HgGeSb2 (I-42d)

The starting structure is a calculated one from the Alexandria database (agm002834010).

How was it computed?
The geometry is from r2SCAN (our DFT code, 500 eV cutoff) under symmetry constraints. Values from PBEsol (our DFT code), the machine-learned potential PET-OMat-S+D3(BJ) and BEEF-vdW (VASP) follow a separate relaxation.

Computing times, on virtual CPUs of a shared AMD EPYC server
Method | k-points | One run
r2SCAN (our DFT code) | 8×8×8 | 98 s on 2 CPUs
r2SCAN (VASP) | 8×8×8 | not given
PBEsol (our DFT code) | 8×8×8 | 1.9 min on 1 CPU
BEEF-vdW (VASP) | 8×8×8 | not given
r2SCAN+D3(BJ)-ATM+SOC (our DFT code) | 8×8×8 | 1.7 min on 4 CPUs
HSE06 (our DFT code) | 2×2×2 | 40 s on 1 CPU
PET-OMat-S+D3(BJ) | n/a | under 1 s on 1 CPU
One run is the wall time to compute the 8-atom cell from scratch, at fixed geometry with those k-points, plus any analysis of its bands, orbitals and charges, which differs between methods. Semilocal runs correct the energies, forces and stresses of HSE06 (our DFT code) for a coarse k-mesh, and a single run's time leaves them out.

BEEF-vdW is a GGA with nonlocal correlation for dispersion forces, fitted with surface chemistry in mind. The density of states is a broadened average over interpolated bands, and can be 20% or more from the value at the Fermi level itself.

Where are the atoms?
data_HgGeSb2
_symmetry_space_group_name_H-M 'I-42d'
_symmetry_Int_Tables_number 122
_cell_length_a 6.38
_cell_length_b 6.38
_cell_length_c 12.39
_cell_angle_alpha 90
_cell_angle_beta 90
_cell_angle_gamma 90
loop_
_atom_site_label
_atom_site_fract_x
_atom_site_fract_y
_atom_site_fract_z
Ge1 0 0 0.5
Sb1 0.25 0.2321 0.375
Hg1 0 0 0

Hg has 4 Sb at 2.80 Å; Ge has 4 Sb at 2.67 Å.

What is known of its stability?
At 0 K, PBEsol finds no imaginary vibration at the zone centre, though PET-OMat-S+D3(BJ) finds a vibration that is very soft or unstable. In r2SCAN it is unstable against its elements.

What does the calculation predict?
Property | Method and value
Formation energy (eV/atom) | r2SCAN gives 0.073, PBEsol gives 0.096, PET-OMat-S+D3(BJ) gives 0.147, BEEF-vdW gives 0.141
Bulk modulus (GPa) | PBEsol gives 48
Density of states within 0.4 eV of E_F (states/eV per atom) | PBEsol gives 0.13
Shear modulus (GPa) | PBEsol gives 20